TiPt2CoGe2 (P-6m2)

This crystal was derived from PdPt2CoGe2 (P-6m2; itself made from Co2Ge by substitution) by replacing Pd by Ti.

The geometry is from PBEsol (GPAW, 650 eV cutoff) under symmetry constraints. Single-point runs followed with the hybrid HSE06 (our DFT code) and MS1 (VASP). Values from the machine-learned potential MACE-MPA-0 follow a separate relaxation.

Computing times, on virtual CPUs of a shared AMD EPYC server
Method | k-points | One run
PBEsol (GPAW) | 11×11×7 | not given
MS1 (VASP) | 11×11×7 | not given
r2SCAN (our DFT code) | 11×11×7 | 72 s on 1 CPU
HSE06 (our DFT code) | 9×9×6 | 1.7 min on 8 CPUs
MACE-MPA-0 | n/a | under 1 s on 1 CPU
One run is the wall time to compute the 6-atom cell from scratch, at fixed geometry with those k-points, plus any analysis of its bands, orbitals and charges, which differs between methods.

A machine-learned potential finds that this structure, once disturbed, distorts and gains at least 129 meV per atom. HSE06 tends to make a metal's bands too wide and its moments too large, so a GGA is often nearer to measurement. MS1 is a meta-GGA “made simple”, with one fitted parameter. The density of states is a broadened average over interpolated bands, and can be 20% or more from the value at the Fermi level itself. The spins were started parallel, and another order may lie lower.

The crystal is hexagonal (P-6m2). Its primitive cell in extended XYZ format, in Å:
6
Lattice="4.3135 0 0 -2.1568 3.7356 0 0 0 5.3031" pbc="T T T"
Co 2.157 1.245 0
Ge 0 2.49 0
Ge 2.157 1.245 2.652
Ti 0 2.49 2.652
Pt 0 0 1.322
Pt 0 0 3.981

Property | PBEsol | HSE06 | MACE-MPA-0 | MS1
Formation energy (eV/atom) | −0.280 | n/a | −0.320 | n/a
Spin moment per atom (μB) | 0.15 | 0.36 | n/a | 0.34
Volume per atom (Å³) | 14.24 | n/a | 14.40 | n/a
Density of states at E_F (states/eV per atom) | 0.95 | 0.37 | n/a | 0.55

It has no band gap in PBEsol, and the states at the Fermi level are mainly Co d and Ti d. It has none in HSE06 either.

At 0 K, r2SCAN in our DFT code finds it unstable against strain.